Relaxed structures: YScRhPt

One point defect at a time was put into YScRhPt: Y-on-Sc antisite; Rh vacancy; Pt vacancy. The perfect cell has 32 atoms. Its lattice was held, and the atoms relaxed.

A neutral Y-on-Sc antisite in YScRhPt (P4mm), 32-atom cell, relaxed in r2SCAN:
{"group": "I4mm", "cell": {"a": 9.46, "c": 13.452}, "sites": [["Pt", "8d", 0, 0.2495, 0.362], ["Pt", "8d", 0, 0.2586, 0.864], ["Rh", "8d", 0, 0.2482, 0.1332], ["Rh", "8d", 0, 0.2559, 0.6307], ["Sc", "2a", 0, 0, 0.2458], ["Sc", "4b", 0, 0.5, 0.2449], ["Sc", "8c", 0.2478, 0.2478, 0.2455], ["Y", "2a", 0, 0, 0.0003], ["Y", "2a", 0, 0, 0.4967], ["Y", "2a", 0, 0, 0.7466], ["Y", "4b", 0, 0.5, 0.4999], ["Y", "8c", 0.2498, 0.2498, 0.9991]]}

A neutral Y-on-Sc antisite in YScRhPt (P4mm), 32-atom cell, relaxed in PBEsol:
{"group": "I4mm", "cell": {"a": 9.38, "c": 13.337}, "sites": [["Pt", "8d", 0, 0.2496, 0.3622], ["Pt", "8d", 0, 0.2585, 0.8642], ["Rh", "8d", 0, 0.2482, 0.133], ["Rh", "8d", 0, 0.2557, 0.6305], ["Sc", "2a", 0, 0, 0.2457], ["Sc", "4b", 0, 0.5, 0.2447], ["Sc", "8c", 0.248, 0.248, 0.2454], ["Y", "2a", 0, 0, 0.0003], ["Y", "2a", 0, 0, 0.4971], ["Y", "2a", 0, 0, 0.7465], ["Y", "4b", 0, 0.5, 0], ["Y", "8c", 0.2497, 0.2497, 0.9993]]}

A neutral Rh vacancy in YScRhPt (P4mm), 32-atom cell, relaxed in r2SCAN:
{"group": "I4mm", "cell": {"a": 9.46, "c": 13.452}, "sites": [["Pt", "2a", 0, 0, 0.365], ["Pt", "2a", 0, 0, 0.8634], ["Pt", "4b", 0, 0.5, 0.3616], ["Pt", "8c", 0.2496, 0.2496, 0.8611], ["Rh", "2a", 0, 0, 0.133], ["Rh", "4b", 0, 0.5, 0.134], ["Rh", "8c", 0.2485, 0.2485, 0.1329], ["Sc", "8d", 0, 0.2487, 0.7442], ["Sc", "8d", 0, 0.2494, 0.2458], ["Y", "8d", 0, 0.2498, 0.4997], ["Y", "8d", 0, 0.251, 0.9993]]}

A neutral Rh vacancy in YScRhPt (P4mm), 32-atom cell, relaxed in PBEsol:
{"group": "I4mm", "cell": {"a": 9.38, "c": 13.337}, "sites": [["Pt", "2a", 0, 0, 0.3643], ["Pt", "2a", 0, 0, 0.8641], ["Pt", "4b", 0, 0.5, 0.3617], ["Pt", "8c", 0.2496, 0.2496, 0.8614], ["Rh", "2a", 0, 0, 0.1327], ["Rh", "4b", 0, 0.5, 0.1337], ["Rh", "8c", 0.248, 0.248, 0.1326], ["Sc", "8d", 0, 0.2486, 0.7441], ["Sc", "8d", 0, 0.2496, 0.2457], ["Y", "8d", 0, 0.2496, 0.4999], ["Y", "8d", 0, 0.2512, 0.9994]]}

A neutral Pt vacancy in YScRhPt (P4mm), 32-atom cell, relaxed in r2SCAN:
{"group": "I4mm", "cell": {"a": 9.46, "c": 13.452}, "sites": [["Pt", "2a", 0, 0, 0.3628], ["Pt", "4b", 0, 0.5, 0.3607], ["Pt", "8c", 0.2495, 0.2495, 0.8625], ["Rh", "2a", 0, 0, 0.131], ["Rh", "2a", 0, 0, 0.631], ["Rh", "4b", 0, 0.5, 0.1334], ["Rh", "8c", 0.2499, 0.2499, 0.6335], ["Sc", "8d", 0, 0.2473, 0.7466], ["Sc", "8d", 0, 0.2499, 0.245], ["Y", "8d", 0, 0.2491, 0.9985], ["Y", "8d", 0, 0.2514, 0.4992]]}

A neutral Pt vacancy in YScRhPt (P4mm), 32-atom cell, relaxed in PBEsol:
{"group": "I4mm", "cell": {"a": 9.38, "c": 13.337}, "sites": [["Pt", "2a", 0, 0, 0.363], ["Pt", "4b", 0, 0.5, 0.3609], ["Pt", "8c", 0.2494, 0.2494, 0.3627], ["Rh", "2a", 0, 0, 0.1314], ["Rh", "2a", 0, 0, 0.6303], ["Rh", "4b", 0, 0.5, 0.1331], ["Rh", "8c", 0.2499, 0.2499, 0.6333], ["Sc", "8d", 0, 0.247, 0.7467], ["Sc", "8d", 0, 0.2501, 0.2448], ["Y", "8d", 0, 0.2488, 0.9985], ["Y", "8d", 0, 0.2515, 0.4996]]}

A neutral Pt vacancy in YScRhPt (P4mm), 32-atom cell, relaxed in r2SCAN+SOC:
{"group": "I4mm", "cell": {"a": 9.459, "c": 13.441}, "sites": [["Pt", "2a", 0, 0, 0.3628], ["Pt", "4b", 0, 0.5, 0.3606], ["Pt", "8c", 0.2499, 0.2499, 0.8624], ["Rh", "2a", 0, 0, 0.131], ["Rh", "2a", 0, 0, 0.631], ["Rh", "4b", 0, 0.5, 0.1335], ["Rh", "8c", 0.2499, 0.2499, 0.6336], ["Sc", "8d", 0, 0.2473, 0.7469], ["Sc", "8d", 0, 0.2499, 0.2452], ["Y", "8d", 0, 0.2491, 0.9983], ["Y", "8d", 0, 0.2514, 0.4992]]}
